Relaxed structures: SrRuGe3

Films of SrRuGe3 with (11-20) faces were cut to different thicknesses. Each has the bulk's composition, and bare surfaces. Indices refer to the conventional cell of the ordered crystal (P63/mmc). The in-plane lattice was held at the bulk's, and all atoms relaxed.

The (11-20) surface of SrRuGe3 (P63/mmc), 6.1 Å film, relaxed in r2SCAN:
20
Lattice="10.6671 0 0 0 5.9036 0 0 0 18.6591" pbc="T T F"
Ge 8 1.476 5.997
Ge 2.667 4.428 5.997
Sr 2.667 1.476 7.445
Sr 8 4.428 7.445
Ge 6.458 1.476 7.872
Ge 9.542 1.476 7.872
Ge 1.125 4.428 7.872
Ge 4.209 4.428 7.872
Ru 0 0 9.33
Ru 5.334 0 9.33
Ru 0 2.952 9.33
Ru 5.334 2.952 9.33
Ge 1.125 1.476 10.787
Ge 4.209 1.476 10.787
Ge 6.458 4.428 10.787
Ge 9.542 4.428 10.787
Sr 8 1.476 11.214
Sr 2.667 4.428 11.214
Ge 2.667 1.476 12.662
Ge 8 4.428 12.662

The (11-20) surface of SrRuGe3 (P63/mmc), 6.1 Å film, relaxed in PBEsol:
20
Lattice="10.6189 0 0 0 5.8257 0 0 0 18.6591" pbc="T T F"
Ge 7.964 1.456 5.968
Ge 2.655 4.369 5.968
Sr 2.655 1.456 7.506
Sr 7.964 4.369 7.506
Ge 6.427 1.456 7.849
Ge 9.502 1.456 7.849
Ge 1.117 4.369 7.849
Ge 4.192 4.369 7.849
Ru 0 0 9.329
Ru 5.309 0 9.33
Ru 0 2.913 9.329
Ru 5.309 2.913 9.33
Ge 1.117 1.456 10.81
Ge 4.192 1.456 10.81
Ge 6.427 4.369 10.81
Ge 9.502 4.369 10.81
Sr 7.964 1.456 11.153
Sr 2.655 4.369 11.153
Ge 2.655 1.456 12.691
Ge 7.964 4.369 12.691

The (11-20) surface of SrRuGe3 (P63/mmc), 9.2 Å film, relaxed in r2SCAN:
30
Lattice="10.6671 0 0 0 5.9036 0 0 0 21.7246" pbc="T T F"
Ge 9.377 1.476 6.569
Ge 1.291 4.428 6.569
Ge 6.987 1.476 7.252
Ge 3.68 4.428 7.252
Sr 1.915 1.476 7.492
Sr 8.752 4.428 7.492
Ru 5.334 0 8.159
Ru 5.334 2.952 8.159
Ge 9.781 1.476 9.05
Ge 0.886 4.428 9.05
Ge 4.171 1.476 9.582
Ge 6.496 4.428 9.582
Ru 0 0 10.862
Ge 1.983 1.476 10.862
Sr 7.139 1.476 10.862
Ru 0 2.952 10.862
Sr 3.529 4.428 10.862
Ge 8.684 4.428 10.862
Ge 4.171 1.476 12.142
Ge 6.496 4.428 12.142
Ge 9.781 1.476 12.675
Ge 0.886 4.428 12.675
Ru 5.334 0 13.566
Ru 5.334 2.952 13.566
Sr 1.915 1.476 14.233
Sr 8.752 4.428 14.233
Ge 6.987 1.476 14.473
Ge 3.68 4.428 14.473
Ge 9.377 1.476 15.155
Ge 1.291 4.428 15.155

The (11-20) surface of SrRuGe3 (P63/mmc), 9.2 Å film, relaxed in PBEsol:
30
Lattice="10.6189 0 0 0 5.8257 0 0 0 21.7246" pbc="T T F"
Ge 9.459 1.456 6.537
Ge 1.16 4.369 6.537
Ge 7.059 1.456 7.332
Ge 3.56 4.369 7.332
Sr 1.904 1.456 7.598
Sr 8.714 4.369 7.598
Ru 5.309 0 8.128
Ru 5.309 2.913 8.128
Ge 9.704 1.456 9.057
Ge 0.915 4.369 9.057
Ge 4.177 1.456 9.589
Ge 6.442 4.369 9.589
Ru 0 0 10.862
Ge 1.976 1.456 10.862
Sr 7.097 1.456 10.862
Ru 0 2.913 10.862
Sr 3.522 4.369 10.862
Ge 8.643 4.369 10.862
Ge 4.177 1.456 12.135
Ge 6.442 4.369 12.135
Ge 9.704 1.456 12.667
Ge 0.915 4.369 12.667
Ru 5.309 0 13.597
Ru 5.309 2.913 13.597
Sr 1.904 1.456 14.126
Sr 8.714 4.369 14.126
Ge 7.059 1.456 14.393
Ge 3.56 4.369 14.393
Ge 9.459 1.456 15.187
Ge 1.16 4.369 15.187

The (11-20) surface of SrRuGe3 (P63/mmc), 12.3 Å film, relaxed in r2SCAN:
40
Lattice="10.6671 0 0 0 5.9036 0 0 0 24.7901" pbc="T T F"
Ge 9.352 1.476 6.533
Ge 1.316 4.428 6.533
Ge 6.945 1.476 7.195
Ge 3.723 4.428 7.195
Sr 2.005 1.476 7.502
Sr 8.662 4.428 7.502
Ru 5.334 0 8.162
Ru 5.334 2.952 8.162
Ge 9.839 1.476 8.983
Ge 0.829 4.428 8.983
Ge 4.21 1.476 9.648
Ge 6.457 4.428 9.648
Ru 0 0 10.785
Sr 7.139 1.476 10.763
Ru 0 2.952 10.785
Sr 3.528 4.428 10.763
Ge 2.022 1.476 10.884
Ge 8.645 4.428 10.884
Ge 4.305 1.476 12.212
Ge 6.362 4.428 12.212
Ge 9.639 1.476 12.578
Ge 1.028 4.428 12.578
Ge 7.356 1.476 13.906
Ge 3.311 4.428 13.906
Ru 5.334 0 14.005
Sr 1.805 1.476 14.028
Ru 5.334 2.952 14.005
Sr 8.862 4.428 14.028
Ge 9.544 1.476 15.142
Ge 1.123 4.428 15.142
Ge 4.505 1.476 15.807
Ge 6.162 4.428 15.807
Ru 0 0 16.628
Ru 0 2.952 16.628
Sr 7.338 1.476 17.289
Sr 3.329 4.428 17.289
Ge 1.611 1.476 17.595
Ge 9.056 4.428 17.595
Ge 4.018 1.476 18.257
Ge 6.649 4.428 18.257

The (11-20) surface of SrRuGe3 (P63/mmc), 12.3 Å film, relaxed in PBEsol:
40
Lattice="10.6189 0 0 0 5.8257 0 0 0 24.7901" pbc="T T F"
Ge 9.475 1.456 6.486
Ge 1.144 4.369 6.486
Ge 7.045 1.456 7.319
Ge 3.574 4.369 7.319
Sr 1.965 1.456 7.619
Sr 8.653 4.369 7.619
Ru 5.309 0 8.156
Ru 5.309 2.913 8.156
Ge 9.743 1.456 8.986
Ge 0.876 4.369 8.986
Ge 4.2 1.456 9.655
Ge 6.419 4.369 9.655
Ru 0 0 10.794
Sr 7.104 1.456 10.767
Ru 0 2.913 10.794
Sr 3.515 4.369 10.767
Ge 2.01 1.456 10.915
Ge 8.609 4.369 10.915
Ge 4.287 1.456 12.227
Ge 6.332 4.369 12.227
Ge 9.596 1.456 12.563
Ge 1.023 4.369 12.563
Ge 7.319 1.456 13.875
Ge 3.3 4.369 13.875
Ru 5.309 0 13.996
Sr 1.795 1.456 14.023
Ru 5.309 2.913 13.996
Sr 8.824 4.369 14.023
Ge 9.509 1.456 15.135
Ge 1.11 4.369 15.135
Ge 4.434 1.456 15.804
Ge 6.185 4.369 15.804
Ru 0 0 16.634
Ru 0 2.913 16.634
Sr 7.275 1.456 17.171
Sr 3.344 4.369 17.171
Ge 1.736 1.456 17.471
Ge 8.883 4.369 17.471
Ge 4.166 1.456 18.304
Ge 6.453 4.369 18.304
